Relaxed structures: Ba2MnO3

Hydrostatic pressure was applied to Ba2MnO3. The atoms and the lattice relaxed at each pressure.

Ba2MnO3 (P-3m1), spin-polarized, unstable to distortion according to a learned potential, relaxed in HSE06 (VASP) (doubtful: two programs disagree under PBEsol):
{"group": "P-3m1", "cell": {"a": 3.646, "c": 8.95}, "sites": [["Ba", "2d", "1/3", "2/3", 0.3122], ["Mn", "1a", 0, 0, 0], ["O", "1b", 0, 0, 0.5], ["O", "2d", "1/3", "2/3", 0.8716]]}

Ba2MnO3 (P-3m1), spin-polarized, unstable to distortion according to a learned potential, relaxed in PBEsol (GPAW) (doubtful: two programs disagree under PBEsol):
{"group": "P-3m1", "cell": {"a": 3.648, "c": 8.828}, "sites": [["Ba", "2d", "1/3", "2/3", 0.3098], ["Mn", "1a", 0, 0, 0], ["O", "1b", 0, 0, 0.5], ["O", "2d", "1/3", "2/3", 0.8765]]}

Ba2MnO3 (P-3m1), at 4 GPa, spin-polarized, relaxed in HSE06 (VASP) (doubtful: two programs disagree under PBEsol):
{"group": "P-3m1", "cell": {"a": 3.593, "c": 8.852}, "sites": [["Ba", "2d", "1/3", "2/3", 0.3116], ["Mn", "1a", 0, 0, 0], ["O", "1b", 0, 0, 0.5], ["O", "2d", "1/3", "2/3", 0.8733]]}

Ba2MnO3 (P-3m1), at 4 GPa, spin-polarized, relaxed in PBEsol (GPAW) (doubtful: two programs disagree under PBEsol):
{"group": "P-3m1", "cell": {"a": 3.597, "c": 8.73}, "sites": [["Ba", "2d", "1/3", "2/3", 0.3092], ["Mn", "1a", 0, 0, 0], ["O", "1b", 0, 0, 0.5], ["O", "2d", "1/3", "2/3", 0.8782]]}

Ba2MnO3 (P-3m1), at 4 GPa, spin-polarized, relaxed in r2SCAN (VASP) (doubtful: two programs disagree under PBEsol):
{"group": "P-3m1", "cell": {"a": 3.596, "c": 8.855}, "sites": [["Ba", "2d", "1/3", "2/3", 0.3105], ["Mn", "1a", 0, 0, 0], ["O", "1b", 0, 0, 0.5], ["O", "2d", "1/3", "2/3", 0.8758]]}

Ba2MnO3 (P-3m1), at 8 GPa, spin-polarized, relaxed in HSE06 (VASP) (doubtful: two programs disagree under PBEsol):
{"group": "P-3m1", "cell": {"a": 3.547, "c": 8.772}, "sites": [["Ba", "2d", "1/3", "2/3", 0.3111], ["Mn", "1a", 0, 0, 0], ["O", "1b", 0, 0, 0.5], ["O", "2d", "1/3", "2/3", 0.8746]]}

Ba2MnO3 (P-3m1), at 8 GPa, spin-polarized, relaxed in PBEsol (GPAW) (doubtful: two programs disagree under PBEsol):
{"group": "P-3m1", "cell": {"a": 3.55, "c": 8.652}, "sites": [["Ba", "2d", "1/3", "2/3", 0.3088], ["Mn", "1a", 0, 0, 0], ["O", "1b", 0, 0, 0.5], ["O", "2d", "1/3", "2/3", 0.8802]]}

Ba2MnO3 (P-3m1), at 8 GPa, spin-polarized, relaxed in r2SCAN (VASP) (doubtful: two programs disagree under PBEsol):
{"group": "P-3m1", "cell": {"a": 3.551, "c": 8.777}, "sites": [["Ba", "2d", "1/3", "2/3", 0.31], ["Mn", "1a", 0, 0, 0], ["O", "1b", 0, 0, 0.5], ["O", "2d", "1/3", "2/3", 0.8772]]}

Ba2MnO3 (P-3m1), at 16 GPa, spin-polarized, relaxed in HSE06 (VASP) (doubtful: two programs disagree under PBEsol):
{"group": "P-3m1", "cell": {"a": 3.471, "c": 8.653}, "sites": [["Ba", "2d", "1/3", "2/3", 0.3102], ["Mn", "1a", 0, 0, 0], ["O", "1b", 0, 0, 0.5], ["O", "2d", "1/3", "2/3", 0.8767]]}

Ba2MnO3 (P-3m1), at 16 GPa, spin-polarized, relaxed in PBEsol (GPAW) (doubtful: two programs disagree under PBEsol):
{"group": "P-3m1", "cell": {"a": 3.442, "c": 8.566}, "sites": [["Ba", "2d", "1/3", "2/3", 0.3085], ["Mn", "1a", 0, 0, 0], ["O", "1b", 0, 0, 0.5], ["O", "2d", "1/3", "2/3", 0.8881]]}

Ba2MnO3 (P-3m1), at 16 GPa, spin-polarized, relaxed in r2SCAN (VASP) (doubtful: two programs disagree under PBEsol):
{"group": "P-3m1", "cell": {"a": 3.472, "c": 8.664}, "sites": [["Ba", "2d", "1/3", "2/3", 0.3092], ["Mn", "1a", 0, 0, 0], ["O", "1b", 0, 0, 0.5], ["O", "2d", "1/3", "2/3", 0.8794]]}
